Computed properties of Zn6Te5Se (P31m)

This crystal was derived from ZnS (P63mc) by replacing 83.3% of the S by Te in an ordered pattern, then replacing S by Se.

r2SCAN: meta-GGA DFT (VASP), gave the structure
HSE06@PBE: hybrid DFT (GPAW), at the r2SCAN geometry
PBEsol: plane-wave DFT (VASP), relaxed for itself
MACE-MPA-0: machine-learned potential, relaxed for itself

Computing times, on virtual CPUs of a shared Intel Xeon server
Method | k-points | One run
r2SCAN (VASP) | 4×4×4 | not given
r2SCAN (GPAW) | 4×4×4 | 4.7 min on 8 CPUs
PBEsol (VASP) | 4×4×4 | not given
mBJ (VASP) | 4×4×4 | not given
HSE06@PBE (GPAW) | 2×2×2 | 90 s on 4 CPUs
MACE-MPA-0 | n/a | under 1 s on 1 CPU
One run is the wall time to compute the 12-atom cell from scratch, at fixed geometry with those k-points, plus any analysis of its bands, orbitals and charges, which differs between methods.

Spin-orbit coupling is left out of the properties listed below, though the crystal holds Te.

{"space_group": "P31m (No. 157)", "abc_angstrom": [7.378, 7.378, 7.017], "angles": [90, 90, 120], "sites": [["Te", "3c", 0, 0.6723, 0.3738], ["Te", "2b", 0.3333, 0.6667, 0.8742], ["Se", "1a", 0, 0, 0.8759], ["Zn", "3c", 0, 0.6831, 0.9955], ["Zn", "2b", 0.3333, 0.6667, 0.4974], ["Zn", "1a", 0, 0, 0.5229]]}

At 0 K, MACE-MPA-0 finds no imaginary vibration at the zone centre.

Property | r2SCAN | HSE06@PBE | PBEsol | MACE-MPA-0
Band gap (eV) | 1.63 | 1.94 | 1.08 | n/a
Formation energy (eV/atom) | −0.601 | n/a | −0.432 | −0.528
Volume per atom (Å³) | 27.57 | n/a | 27.00 | 28.75
Bulk modulus (GPa) | n/a | n/a | n/a | 47
Harmonic-mean electron mass (m_e) | 0.128 | n/a | 0.095 | n/a
Harmonic-mean hole mass (m_e) | 0.28 | n/a | 0.22 | n/a

In r2SCAN the gap is direct; the valence edge is mainly Te p; the conduction edge is mainly Zn s and Te s.